LaGdP12 (Fm-3m)

LaGdP12 was derived from GdB6 (Pm-3m) by replacing 50% of the Gd by La in an ordered pattern, then replacing B by P.

Structure relaxed by PBEsol in the program VASP. Relaxed separately: the machine-learned potential PET-OMat-S.

Computing times, on virtual CPUs of a shared Intel Xeon server
Method | k-points | One run
PBEsol (VASP) | 8×8×8 | 15 min on 16 CPUs
PET-OMat-S | n/a | under 1 s on 1 CPU
One run is the wall time to compute the 14-atom cell from scratch, at fixed geometry with those k-points, plus any analysis of its bands, orbitals and charges, which differs between methods.

A machine-learned potential finds that this structure, once disturbed, distorts and gains at least 944 meV per atom. The formation energy's elemental references include orthorhombic P. PBEsol: Without U the 4f levels lie too near the Fermi level. The spins were started parallel, and another order may lie lower.

Cubic, Fm-3m (No. 225), with a = 11.188 Å
P 48g (0.0919, 1/4, 1/4)
La 4a (0, 0, 0)
Gd 4b (0, 0, 1/2)

At 0 K, PET-OMat-S finds it unstable, with imaginary vibration at the zone centre (down to 182i cm⁻¹). In PBEsol it is unstable against its elements.

Method | Formation energy (eV/atom) | Spin moment per atom (μB) | Volume per atom (Å³)
PBEsol | 0.697 | 0.48 | 25.01
PET-OMat-S | 0.672 | n/a | 27.00

It has no band gap in PBEsol.